Relaxed structures: W2Mo2Se3Te5

Biaxial strain was applied to W2Mo2Se3Te5 in the (0001) plane. Positive strain is tensile. The atoms and the rest of the lattice relaxed, so that the only stress is the imposed one.

W2Mo2Se3Te5 (P3m1), -1.5% biaxial strain in the (0001) plane, relaxed in r2SCAN+rVV10 (VASP):
{"group": "P3m1", "cell": {"a": 3.403, "c": 27.789}, "sites": [["Mo", "1a", 0, 0, 0.8757], ["Mo", "1c", "2/3", "1/3", 0.6296], ["Se", "1a", 0, 0, 0.6876], ["Se", "1c", "2/3", "1/3", 0.4411], ["Se", "1c", "2/3", "1/3", 0.9337], ["Te", "1a", 0, 0, 0.0541], ["Te", "1a", 0, 0, 0.1879], ["Te", "1a", 0, 0, 0.5625], ["Te", "1c", "2/3", "1/3", 0.3155], ["Te", "1c", "2/3", "1/3", 0.8085], ["W", "1a", 0, 0, 0.3828], ["W", "1c", "2/3", "1/3", 0.1211]]}

W2Mo2Se3Te5 (P3m1), -1.5% biaxial strain in the (0001) plane, relaxed in rev-vdW-DF2 (VASP):
{"group": "P3m1", "cell": {"a": 3.396, "c": 27.554}, "sites": [["Mo", "1a", 0, 0, 0.8757], ["Mo", "1c", "2/3", "1/3", 0.6296], ["Se", "1a", 0, 0, 0.6888], ["Se", "1c", "2/3", "1/3", 0.4422], ["Se", "1c", "2/3", "1/3", 0.9348], ["Te", "1a", 0, 0, 0.0529], ["Te", "1a", 0, 0, 0.1894], ["Te", "1a", 0, 0, 0.5613], ["Te", "1c", "2/3", "1/3", 0.314], ["Te", "1c", "2/3", "1/3", 0.8073], ["W", "1a", 0, 0, 0.3827], ["W", "1c", "2/3", "1/3", 0.1213]]}

W2Mo2Se3Te5 (P3m1), -3% biaxial strain in the (0001) plane, relaxed in r2SCAN+rVV10 (VASP):
{"group": "P3m1", "cell": {"a": 3.351, "c": 28.001}, "sites": [["Mo", "1a", 0, 0, 0.8756], ["Mo", "1c", "2/3", "1/3", 0.6296], ["Se", "1a", 0, 0, 0.6878], ["Se", "1c", "2/3", "1/3", 0.4413], ["Se", "1c", "2/3", "1/3", 0.9339], ["Te", "1a", 0, 0, 0.0539], ["Te", "1a", 0, 0, 0.1882], ["Te", "1a", 0, 0, 0.5622], ["Te", "1c", "2/3", "1/3", 0.3153], ["Te", "1c", "2/3", "1/3", 0.8083], ["W", "1a", 0, 0, 0.3828], ["W", "1c", "2/3", "1/3", 0.1211]]}

W2Mo2Se3Te5 (P3m1), -3% biaxial strain in the (0001) plane, relaxed in rev-vdW-DF2 (VASP):
{"group": "P3m1", "cell": {"a": 3.344, "c": 27.763}, "sites": [["Mo", "1a", 0, 0, 0.8757], ["Mo", "1c", "2/3", "1/3", 0.6297], ["Se", "1a", 0, 0, 0.689], ["Se", "1c", "2/3", "1/3", 0.4425], ["Se", "1c", "2/3", "1/3", 0.935], ["Te", "1a", 0, 0, 0.0526], ["Te", "1a", 0, 0, 0.1897], ["Te", "1a", 0, 0, 0.561], ["Te", "1c", "2/3", "1/3", 0.3137], ["Te", "1c", "2/3", "1/3", 0.807], ["W", "1a", 0, 0, 0.3827], ["W", "1c", "2/3", "1/3", 0.1213]]}

W2Mo2Se3Te5 (P3m1), -4.5% biaxial strain in the (0001) plane, relaxed in r2SCAN+rVV10 (VASP):
{"group": "P3m1", "cell": {"a": 3.299, "c": 28.218}, "sites": [["Mo", "1a", 0, 0, 0.8757], ["Mo", "1c", "2/3", "1/3", 0.6295], ["Se", "1a", 0, 0, 0.688], ["Se", "1c", "2/3", "1/3", 0.4415], ["Se", "1c", "2/3", "1/3", 0.9341], ["Te", "1a", 0, 0, 0.0537], ["Te", "1a", 0, 0, 0.1886], ["Te", "1a", 0, 0, 0.5619], ["Te", "1c", "2/3", "1/3", 0.3149], ["Te", "1c", "2/3", "1/3", 0.808], ["W", "1a", 0, 0, 0.3828], ["W", "1c", "2/3", "1/3", 0.1212]]}

W2Mo2Se3Te5 (P3m1), -4.5% biaxial strain in the (0001) plane, relaxed in rev-vdW-DF2 (VASP):
{"group": "P3m1", "cell": {"a": 3.292, "c": 27.98}, "sites": [["Mo", "1a", 0, 0, 0.8756], ["Mo", "1c", "2/3", "1/3", 0.6297], ["Se", "1a", 0, 0, 0.6892], ["Se", "1c", "2/3", "1/3", 0.4428], ["Se", "1c", "2/3", "1/3", 0.9352], ["Te", "1a", 0, 0, 0.0524], ["Te", "1a", 0, 0, 0.1901], ["Te", "1a", 0, 0, 0.5608], ["Te", "1c", "2/3", "1/3", 0.3135], ["Te", "1c", "2/3", "1/3", 0.8067], ["W", "1a", 0, 0, 0.3827], ["W", "1c", "2/3", "1/3", 0.1213]]}

W2Mo2Se3Te5 (P3m1), -4.5% biaxial strain in the (0001) plane, other dimensions held, relaxed in r2SCAN+rVV10 (VASP):
{"group": "P3m1", "cell": {"a": 3.299, "c": 27.576}, "sites": [["Mo", "1a", 0, 0, 0.8757], ["Mo", "1c", "2/3", "1/3", 0.6297], ["Se", "1a", 0, 0, 0.6893], ["Se", "1c", "2/3", "1/3", 0.4429], ["Se", "1c", "2/3", "1/3", 0.9353], ["Te", "1a", 0, 0, 0.0523], ["Te", "1a", 0, 0, 0.19], ["Te", "1a", 0, 0, 0.5606], ["Te", "1c", "2/3", "1/3", 0.3136], ["Te", "1c", "2/3", "1/3", 0.8066], ["W", "1a", 0, 0, 0.3829], ["W", "1c", "2/3", "1/3", 0.1213]]}

W2Mo2Se3Te5 (P3m1), -4.5% biaxial strain in the (0001) plane, other dimensions held, relaxed in rev-vdW-DF2 (VASP):
{"group": "P3m1", "cell": {"a": 3.292, "c": 27.345}, "sites": [["Mo", "1a", 0, 0, 0.8757], ["Mo", "1c", "2/3", "1/3", 0.6297], ["Se", "1a", 0, 0, 0.6905], ["Se", "1c", "2/3", "1/3", 0.4441], ["Se", "1c", "2/3", "1/3", 0.9364], ["Te", "1a", 0, 0, 0.051], ["Te", "1a", 0, 0, 0.1915], ["Te", "1a", 0, 0, 0.5594], ["Te", "1c", "2/3", "1/3", 0.3122], ["Te", "1c", "2/3", "1/3", 0.8053], ["W", "1a", 0, 0, 0.3828], ["W", "1c", "2/3", "1/3", 0.1214]]}
